Relaxed structures: TiC

In TiC, one Ti atom in 16 was replaced by Zr or Hf. All runs used one cell of 32 atoms, in which the atoms and the lattice relaxed.

Zr substituting for Ti in TiC (Fm-3m), 1 in 16, relaxed in PBE (ABINIT):
{"group": "Im-3m", "cell": {"a": 8.725}, "sites": [["C", "8c", 0.25, 0.25, 0.25], ["C", "12d", 0, 0.25, 0.5], ["C", "12e", 0, 0, 0.2566], ["Ti", "6b", 0, 0, 0.5], ["Ti", "24h", 0, 0.2514, 0.2514], ["Zr", "2a", 0, 0, 0]]}

Hf substituting for Ti in TiC (Fm-3m), 1 in 16, relaxed in PBE (ABINIT):
{"group": "Im-3m", "cell": {"a": 8.717}, "sites": [["C", "8c", 0.25, 0.25, 0.25], ["C", "12d", 0, 0.25, 0.5], ["C", "12e", 0, 0, 0.2555], ["Hf", "2a", 0, 0, 0], ["Ti", "6b", 0, 0, 0.5], ["Ti", "24h", 0, 0.2512, 0.2512]]}
